C16H4Cl4Bi4 (P-1)

This crystal was built from C16H4Cl4N4 (P-1) by replacing N by Bi.

The geometry is from r2SCAN+D3(BJ) (our DFT code, 500 eV cutoff) under symmetry constraints. Values from rVV10 (our DFT code) follow a separate relaxation.

Computing times, on virtual CPUs of a shared Intel Xeon server
Method | k-points | One run
r2SCAN+D3(BJ) (our DFT code) | 6×5×3 | 4.2 min on 2 CPUs
r2SCAN+D3(BJ) (VASP) | 6×5×3 | not given
rVV10 (our DFT code) | 6×5×3 | 3.3 min on 2 CPUs
r2SCAN (our DFT code) | 6×5×3 | 2.2 min on 2 CPUs
HSE06+D3(BJ) (our DFT code) | 6×5×3 | 3.5 min on 8 CPUs
One run is the wall time to compute the 28-atom cell from scratch, at fixed geometry with those k-points, plus any analysis of its bands, orbitals and charges, which differs between methods.

An atom moved by 3.3 Å as the cell relaxed, so its bonds may not be those that it was built with. The cell's proportions changed by 81% as it relaxed. The formation energy's elemental references include diamond-cubic C. The density of states is a broadened average over interpolated bands, and can be 20% or more from the value at the Fermi level itself.

The crystal is triclinic, P-1 (No. 2), with a = 5.770 Å, b = 7.802 Å, c = 11.380 Å, α = 102.6°, β = 103.9°, γ = 97.2°. Its sites are H 2i (0.045, 0.523, 0.1325), 2i (0.058, 0.992, 0.2986); C 2i (0.421, 0.452, 0.5610), 2i (0.073, 0.607, 0.7366), 2i (0.045, 0.408, 0.1717), 2i (0.169, 0.277, 0.1274), 2i (0.173, 0.127, 0.1741), 2i (0.052, 0.111, 0.2645), 2i (0.930, 0.242, 0.3105), 2i (0.577, 0.389, 0.4866); Bi 2i (0.240, 0.361, 0.6868), 2i (0.762, 0.166, 0.4577); Cl 2i (0.314, 0.305, 0.0147), 2i (0.326, 0.962, 0.1234).

Formation energy (eV/atom): r2SCAN+D3(BJ) gives 0.330, rVV10 gives 0.286
Volume per atom (Å³): r2SCAN+D3(BJ) gives 17.02, rVV10 gives 16.92
Density of states within 0.4 eV of E_F (states/eV per atom): r2SCAN+D3(BJ) gives 0.07, rVV10 gives 0.08

It has no band gap in r2SCAN+D3(BJ), and the states at the Fermi level are mainly C p and Bi p. r2SCAN-L in the program VASP has no result, as it failed a test of convergence.

In r2SCAN+D3(BJ) it is unstable against its elements.